Relaxed structures: Pd5Au2Ag

One point defect at a time was put into Pd5Au2Ag: Pd vacancy (site 3 of 3); Au vacancy. The perfect cell has 32 atoms. Its lattice was held, and the atoms relaxed.

Pd5Au2Ag (Pbam), relaxed in r2SCAN:
{"group": "Pbam", "cell": {"a": 5.641, "b": 11.288, "c": 3.973}, "sites": [["Ag", "2c", 0, 0.5, 0], ["Au", "4h", 0.2479, 0.6261, 0.5], ["Pd", "2a", 0, 0, 0], ["Pd", "4g", 0.0059, 0.2495, 0], ["Pd", "4h", 0.2438, 0.8742, 0.5]]}

Pd5Au2Ag (Pbam), relaxed in PBEsol:
{"group": "Pbam", "cell": {"a": 5.594, "b": 11.178, "c": 3.934}, "sites": [["Ag", "2c", 0, 0.5, 0], ["Au", "4h", 0.2477, 0.6257, 0.5], ["Pd", "2a", 0, 0, 0], ["Pd", "4g", 0.0056, 0.2494, 0], ["Pd", "4h", 0.2438, 0.8738, 0.5]]}

A neutral Pd vacancy (site 3 of 3) in Pd5Au2Ag (Pbam), 32-atom cell, relaxed in r2SCAN:
31
Lattice="-5.6407 0 -3.9731 5.6407 0 -3.9731 0 -11.2876 0" pbc="T T T"
Pd 0.021 -2.777 -7.925
Pd -1.416 -9.886 -5.96
Au 1.371 -9.89 -5.96
Au -1.4 -7.07 -5.96
Pd 1.447 -7.058 -5.96
Pd -1.397 -4.208 -5.96
Au 1.433 -4.146 -5.96
Au -1.374 -1.412 -5.96
Pd -5.628 -8.475 -3.973
Pd -2.809 -8.478 -3.966
Pd 0.013 -8.475 -3.973
Pd 2.832 -8.478 -3.98
Ag -5.62 -5.627 -3.964
Pd -2.804 -5.639 -3.969
Ag 0.021 -5.627 -3.982
Pd 2.837 -5.639 -3.977
Pd -2.817 -2.827 -3.973
Pd 0.021 -2.777 -3.994
Pd 2.824 -2.827 -3.973
Pd -0.04 -0.002 -3.974
Ag 2.759 -0.047 -4.019
Pd 5.601 -0.002 -3.972
Ag -2.882 -0.047 -3.927
Pd -1.424 -9.878 -1.987
Au 1.397 -9.882 -1.987
Au -1.395 -7.066 -1.987
Pd 1.448 -7.071 -1.987
Pd -1.417 -4.216 -1.987
Au 1.427 -4.214 -1.987
Au -1.432 -1.439 -1.987
Pd 1.386 -1.422 -1.987

A neutral Pd vacancy (site 3 of 3) in Pd5Au2Ag (Pbam), 32-atom cell, relaxed in PBEsol:
31
Lattice="-5.594 0 -3.9338 5.594 0 -3.9338 0 -11.1781 0" pbc="T T T"
Pd 0.018 -2.751 -7.849
Pd -1.399 -9.786 -5.901
Au 1.365 -9.802 -5.901
Au -1.389 -6.997 -5.901
Pd 1.434 -6.994 -5.901
Pd -1.389 -4.164 -5.901
Au 1.417 -4.11 -5.901
Au -1.363 -1.394 -5.901
Pd 0.018 -2.751 -3.952
Ag 2.742 -0.044 -3.974
Pd -5.58 -8.395 -3.933
Pd -2.785 -8.393 -3.927
Pd 0.014 -8.395 -3.935
Pd 2.809 -8.393 -3.941
Ag -5.576 -5.574 -3.925
Pd -2.784 -5.584 -3.929
Ag 0.018 -5.574 -3.943
Pd 2.81 -5.584 -3.939
Pd -2.796 -2.8 -3.936
Pd 2.798 -2.8 -3.932
Ag -2.852 -0.044 -3.894
Pd -0.035 -0.004 -3.933
Pd 5.559 -0.004 -3.935
Pd -1.408 -9.78 -1.967
Au 1.39 -9.788 -1.967
Au -1.382 -6.994 -1.967
Pd 1.435 -7.005 -1.967
Pd -1.41 -4.172 -1.967
Au 1.411 -4.178 -1.967
Au -1.425 -1.421 -1.967
Pd 1.374 -1.41 -1.967

A neutral Au vacancy in Pd5Au2Ag (Pbam), 32-atom cell, relaxed in r2SCAN:
31
Lattice="-5.6407 0 -3.9731 5.6407 0 -3.9731 0 -11.2876 0" pbc="T T T"
Ag 0.075 -5.586 -7.862
Pd -1.377 -9.865 -5.96
Au 1.421 -9.877 -5.96
Pd 1.506 -7.053 -5.96
Au -1.361 -7.049 -5.96
Pd -1.462 -4.203 -5.96
Pd 1.337 -1.503 -5.96
Au -1.457 -1.438 -5.96
Ag 0.075 -5.586 -4.057
Pd -2.762 -8.455 -3.971
Pd 2.878 -8.455 -3.975
Pd -5.583 -8.448 -3.969
Pd 0.057 -8.448 -3.977
Pd -2.786 -5.628 -3.954
Pd 2.854 -5.628 -3.992
Pd 2.718 -2.871 -4.022
Pd -0.069 -2.829 -3.989
Pd 5.572 -2.829 -3.957
Ag -2.84 -0.018 -3.968
Pd -0.016 -0.007 -3.977
Ag 2.801 -0.018 -3.979
Pd 5.625 -0.007 -3.969
Pd -2.923 -2.871 -3.924
Pd -1.373 -9.859 -1.987
Au 1.422 -9.861 -1.987
Au -1.345 -7.032 -1.987
Pd 1.473 -7.041 -1.987
Pd -1.486 -4.227 -1.987
Au 1.377 -4.228 -1.987
Au -1.458 -1.437 -1.987
Pd 1.35 -1.441 -1.987

A neutral Au vacancy in Pd5Au2Ag (Pbam), 32-atom cell, relaxed in PBEsol:
31
Lattice="-5.594 0 -3.9338 5.594 0 -3.9338 0 -11.1781 0" pbc="T T T"
Ag 0.067 -5.535 -7.789
Pd -1.367 -9.765 -5.901
Au 1.41 -9.785 -5.901
Au -1.356 -6.976 -5.901
Pd 1.485 -6.986 -5.901
Pd -1.448 -4.161 -5.901
Pd 1.333 -1.488 -5.901
Au -1.44 -1.421 -5.901
Pd 2.824 -5.573 -3.954
Ag 0.067 -5.535 -4.012
Pd -0.058 -2.801 -3.951
Pd 2.705 -2.844 -3.98
Pd -5.544 -8.369 -3.93
Pd -2.746 -8.37 -3.931
Pd 0.05 -8.369 -3.938
Pd 2.848 -8.37 -3.936
Pd -2.77 -5.573 -3.914
Pd -2.889 -2.844 -3.887
Pd 5.537 -2.801 -3.917
Ag -2.813 -0.017 -3.929
Pd -0.013 -0.008 -3.938
Ag 2.781 -0.017 -3.939
Pd 5.581 -0.008 -3.93
Pd -1.363 -9.76 -1.967
Au 1.411 -9.77 -1.967
Au -1.34 -6.96 -1.967
Pd 1.455 -6.978 -1.967
Pd -1.469 -4.182 -1.967
Au 1.368 -4.191 -1.967
Au -1.44 -1.42 -1.967
Pd 1.344 -1.43 -1.967
